Crystal record: PbSiGe2 (Cm)

This crystal was modelled from SnSiGe2 (Cm; itself made from SiGe by substitution) by replacing Sn by Pb.

We optimised the atoms and lattice with plane-wave PBEsol in GPAW, keeping the symmetry. For comparison we relaxed it with the machine-learned potential PET-OMAD-S.

Computing times, on virtual CPUs of a shared server
Method | k-points | One run
PBEsol (GPAW) | 8×8×3 | 3.2 min on 8 CPUs
PET-OMAD-S | n/a | under 1 s on 1 CPU
One run is the wall time to compute the 12-atom cell from scratch, at fixed geometry with those k-points, plus any analysis of its bands, orbitals and charges, which differs between methods.

The density of states is a broadened average over interpolated bands, and can be 20% or more from the value at the Fermi level itself.

The crystal is monoclinic (Cm). Its primitive cell in POSCAR format:
PbSiGe2
1.0
-2.0753 2.9477 -6.245
2.0753 2.9477 -6.245
0 -11.9835 -0.0363
Si Ge Pb
3 6 3
Direct
0.0042 0.0042 0.0181
0.6657 0.6657 0.3162
0.3362 0.3362 0.1668
0.497 0.497 0.9034
0.1571 0.1571 0.7079
0.8164 0.8164 0.5172
0.5034 0.5034 0.347
0.174 0.174 0.2062
0.8483 0.8483 0.0635
0.6685 0.6685 0.8512
0.3332 0.3332 0.669
0.9961 0.9961 0.4834

Method | Formation energy (eV/atom) | Volume per atom (Å³) | Bulk modulus (GPa) | Density of states within 0.4 eV of E_F (states/eV per atom)
PBEsol | 0.205 | 25.92 | n/a | 0.13
PET-OMAD-S | 0.202 | 25.90 | 54 | n/a

It has no band gap in PBEsol.

At 0 K, PET-OMAD-S finds no imaginary vibration in a supercell of 48 atoms. In PBEsol it is unstable against its elements.